Relaxed structures: BaAuSn

The outermost plane of Sn on both faces of a (100) film of BaAuSn was replaced by Ge, Sb or Pb. The film has 24 atoms in its cell. They relaxed, at the in-plane lattice that an earlier step gave it.

A (100) film of BaAuSn, about 10 Å thick (on the ordered crystal's own axes), relaxed in PBEsol:
24
Lattice="8.1352 0 0 0 8.395 0 0 0 20.3901" pbc="T T F"
Ba 4.068 4.195 6.318
Sn 1.497 1.784 6.39
Sn 6.639 1.784 6.39
Ba 0 4.924 6.558
Au 2.198 7.539 6.821
Au 5.937 7.539 6.821
Ba 4.068 0.704 8.937
Au 1.675 3.072 8.94
Au 6.46 3.072 8.94
Sn 2.544 5.81 8.972
Sn 5.591 5.81 8.972
Ba 0 8.322 8.965
Sn 1.523 1.613 11.418
Sn 6.612 1.613 11.418
Ba 4.068 4.125 11.425
Ba 0 4.902 11.453
Au 2.393 7.27 11.45
Au 5.742 7.27 11.45
Au 1.87 3.342 13.569
Au 6.266 3.342 13.569
Ba 4.068 0.727 13.832
Sn 2.571 5.981 14
Sn 5.564 5.981 14
Ba 0 8.393 14.072

A (100) film of BaAuSn, about 10 Å thick (on the ordered crystal's own axes), relaxed in r2SCAN:
24
Lattice="8.1352 0 0 0 8.395 0 0 0 20.3901" pbc="T T F"
Ba 4.068 4.193 6.201
Sn 1.51 1.769 6.261
Sn 6.626 1.769 6.261
Ba 0 4.912 6.453
Au 2.195 7.54 6.759
Au 5.94 7.54 6.759
Au 1.757 3.068 8.851
Au 6.379 3.068 8.851
Sn 2.55 5.821 8.936
Sn 5.585 5.821 8.936
Ba 0 8.364 8.929
Ba 4.068 0.691 8.962
Ba 0 4.889 11.428
Sn 1.518 1.623 11.454
Sn 6.618 1.623 11.454
Ba 4.068 4.167 11.461
Au 2.311 7.265 11.539
Au 5.824 7.265 11.539
Au 1.873 3.342 13.631
Au 6.262 3.342 13.631
Ba 4.068 0.715 13.937
Sn 2.558 5.966 14.129
Sn 5.577 5.966 14.129
Ba 0 8.39 14.189

A (100) film of BaAuSn, about 10 Å thick (on the ordered crystal's own axes), with Ge for the outermost Sn, relaxed in PBEsol:
24
Lattice="8.1352 0 0 0 8.395 0 0 0 20.755" pbc="T T F"
Ba 4.068 3.702 6.655
Ba 0 4.844 6.711
Ge 1.318 1.832 6.778
Ge 6.817 1.832 6.778
Au 1.995 7.778 7.051
Au 6.14 7.778 7.051
Sn 2.526 5.853 9
Sn 5.609 5.853 9
Au 1.659 3.033 9.137
Au 6.477 3.033 9.137
Ba 4.068 0.641 9.198
Ba 0 8.377 9.325
Ba 4.068 4.18 11.43
Ba 0 4.839 11.557
Au 2.409 7.231 11.618
Au 5.726 7.231 11.618
Sn 1.541 1.656 11.755
Sn 6.594 1.656 11.755
Au 2.073 3.58 13.704
Au 6.063 3.58 13.704
Ba 4.068 0.646 14.044
Ge 2.749 6.029 13.977
Ge 5.386 6.029 13.977
Ba 0 7.9 14.1

A (100) film of BaAuSn, about 10 Å thick (on the ordered crystal's own axes), with Ge for the outermost Sn, relaxed in r2SCAN:
24
Lattice="8.1352 0 0 0 8.395 0 0 0 20.755" pbc="T T F"
Ba 4.068 3.663 6.492
Ge 1.325 1.811 6.636
Ge 6.81 1.811 6.636
Ba 0 4.847 6.57
Au 2.032 7.786 6.991
Au 6.103 7.786 6.991
Sn 2.536 5.85 8.932
Sn 5.599 5.85 8.932
Au 1.752 3.045 8.992
Au 6.383 3.045 8.992
Ba 0 0.037 9.285
Ba 4.068 0.633 9.282
Ba 4.068 4.235 11.47
Ba 0 4.83 11.473
Sn 1.531 1.652 11.823
Sn 6.604 1.652 11.823
Au 2.315 7.242 11.763
Au 5.82 7.242 11.763
Au 2.035 3.588 13.764
Au 6.1 3.588 13.764
Ge 2.742 6.008 14.119
Ge 5.393 6.008 14.119
Ba 4.068 0.649 14.185
Ba 0 7.86 14.263

A (100) film of BaAuSn, about 10 Å thick (on the ordered crystal's own axes), with Sb for the outermost Sn, relaxed in PBEsol:
24
Lattice="8.1352 0 0 0 8.395 0 0 0 20.755" pbc="T T F"
Sb 1.497 1.769 6.633
Sb 6.638 1.769 6.633
Ba 4.068 4.276 6.564
Ba 0 5.008 6.726
Au 2.575 7.388 6.879
Au 5.56 7.388 6.879
Ba 0 8.311 9.033
Au 1.716 3.125 9.112
Au 6.419 3.125 9.112
Ba 4.068 0.718 9.163
Sn 2.538 5.84 9.224
Sn 5.597 5.84 9.224
Sn 1.529 1.643 11.531
Sn 6.606 1.643 11.531
Ba 0 4.915 11.592
Au 2.351 7.322 11.643
Au 5.784 7.322 11.643
Ba 4.068 4.113 11.722
Au 1.493 3.191 13.876
Au 6.643 3.191 13.876
Ba 4.068 0.811 14.029
Sb 2.571 5.966 14.122
Sb 5.564 5.966 14.122
Ba 0 0.078 14.191

A (100) film of BaAuSn, about 10 Å thick (on the ordered crystal's own axes), with Sb for the outermost Sn, relaxed in r2SCAN:
24
Lattice="8.1352 0 0 0 8.395 0 0 0 20.755" pbc="T T F"
Ba 4.068 4.242 6.461
Ba 0 5.116 6.515
Sb 1.452 1.9 6.571
Sb 6.683 1.9 6.571
Au 2.6 7.21 6.717
Au 5.535 7.21 6.717
Ba 0 8.285 8.893
Ba 4.068 0.711 9.055
Au 1.753 3.154 9.118
Au 6.382 3.154 9.118
Sn 2.573 5.836 9.25
Sn 5.562 5.836 9.25
Sn 1.495 1.638 11.505
Sn 6.64 1.638 11.505
Au 2.315 7.352 11.638
Au 5.821 7.352 11.638
Ba 0 4.909 11.7
Ba 4.068 4.087 11.862
Au 1.468 3.013 14.038
Au 6.668 3.013 14.038
Ba 4.068 0.918 14.24
Sb 2.615 6.098 14.184
Sb 5.52 6.098 14.184
Ba 0 0.045 14.295

A (100) film of BaAuSn, about 10 Å thick (on the ordered crystal's own axes), with Pb for the outermost Sn, relaxed in PBEsol:
24
Lattice="8.1352 0 0 0 8.395 0 0 0 20.755" pbc="T T F"
Pb 1.584 1.774 6.423
Pb 6.551 1.774 6.423
Ba 4.068 4.331 6.489
Ba 0 4.912 6.778
Au 2.294 7.445 6.985
Au 5.841 7.445 6.985
Ba 0 8.348 9.024
Ba 4.068 0.723 9.119
Au 1.713 3.092 9.108
Au 6.422 3.092 9.108
Sn 2.556 5.81 9.217
Sn 5.579 5.81 9.217
Sn 1.512 1.613 11.539
Sn 6.623 1.613 11.539
Ba 0 4.921 11.636
Au 2.354 7.289 11.647
Au 5.781 7.289 11.647
Ba 4.068 4.151 11.731
Au 1.773 3.247 13.77
Au 6.362 3.247 13.77
Ba 4.068 0.714 13.977
Ba 0 0.134 14.266
Pb 2.483 5.972 14.332
Pb 5.652 5.972 14.332

A (100) film of BaAuSn, about 10 Å thick (on the ordered crystal's own axes), with Pb for the outermost Sn, relaxed in r2SCAN:
24
Lattice="8.1352 0 0 0 8.395 0 0 0 20.755" pbc="T T F"
Pb 1.598 1.761 6.295
Pb 6.537 1.761 6.295
Ba 4.068 4.329 6.392
Ba 0 4.883 6.703
Au 2.27 7.445 6.921
Au 5.865 7.445 6.921
Ba 0 0.004 8.98
Au 1.784 3.087 9.046
Au 6.351 3.087 9.046
Ba 4.068 0.711 9.121
Sn 2.558 5.824 9.186
Sn 5.577 5.824 9.186
Sn 1.51 1.626 11.569
Sn 6.626 1.626 11.569
Ba 0 4.909 11.634
Au 2.283 7.284 11.709
Au 5.852 7.284 11.709
Ba 4.068 4.202 11.775
Au 1.797 3.248 13.834
Au 6.338 3.248 13.834
Ba 4.068 0.685 14.052
Ba 0 0.132 14.363
Pb 2.469 5.959 14.46
Pb 5.666 5.959 14.46
